Relaxed structures: TiWO5

Biaxial strain was applied to TiWO5 in the (100) plane. Positive strain is tensile. Indices refer to the conventional cell of the ordered crystal (Amm2). The atoms and the rest of the lattice relaxed, so that the only stress is the imposed one.

TiWO5 (Amm2), -1.5% biaxial strain in the (100) plane, relaxed in PBE (VASP):
{"group": "Amm2", "cell": {"a": 3.794, "b": 3.768, "c": 12.652}, "sites": [["O", "2a", 0, 0, 0.1913], ["O", "2a", 0, 0, 0.4936], ["O", "2a", 0, 0, 0.8272], ["O", "2b", 0.5, 0, 0.3475], ["O", "2b", 0.5, 0, 0.6452], ["Ti", "2a", 0, 0, 0.6445], ["W", "2a", 0, 0, 0.3506]]}

TiWO5 (Amm2), -3% biaxial strain in the (100) plane, relaxed in PBE (VASP):
{"group": "Amm2", "cell": {"a": 3.802, "b": 3.71, "c": 12.459}, "sites": [["O", "2a", 0, 0, 0.0053], ["O", "2a", 0, 0, 0.3102], ["O", "2a", 0, 0, 0.6743], ["O", "2b", 0.5, 0, 0.152], ["O", "2b", 0.5, 0, 0.8543], ["Ti", "2a", 0, 0, 0.8547], ["W", "2a", 0, 0, 0.1492]]}

TiWO5 (Amm2), -4.5% biaxial strain in the (100) plane, relaxed in PBE (VASP):
{"group": "Amm2", "cell": {"a": 3.81, "b": 3.653, "c": 12.266}, "sites": [["O", "2a", 0, 0, 0.1883], ["O", "2a", 0, 0, 0.4958], ["O", "2a", 0, 0, 0.8242], ["O", "2b", 0.5, 0, 0.3486], ["O", "2b", 0.5, 0, 0.6461], ["Ti", "2a", 0, 0, 0.646], ["W", "2a", 0, 0, 0.3511]]}

TiWO5 (Amm2), -4.5% biaxial strain in the (100) plane, other dimensions held, relaxed in PBE (VASP):
{"group": "Amm2", "cell": {"a": 3.787, "b": 3.653, "c": 12.266}, "sites": [["O", "2a", 0, 0, 0.1883], ["O", "2a", 0, 0, 0.4958], ["O", "2a", 0, 0, 0.8243], ["O", "2b", 0.5, 0, 0.3483], ["O", "2b", 0.5, 0, 0.6462], ["Ti", "2a", 0, 0, 0.646], ["W", "2a", 0, 0, 0.3511]]}
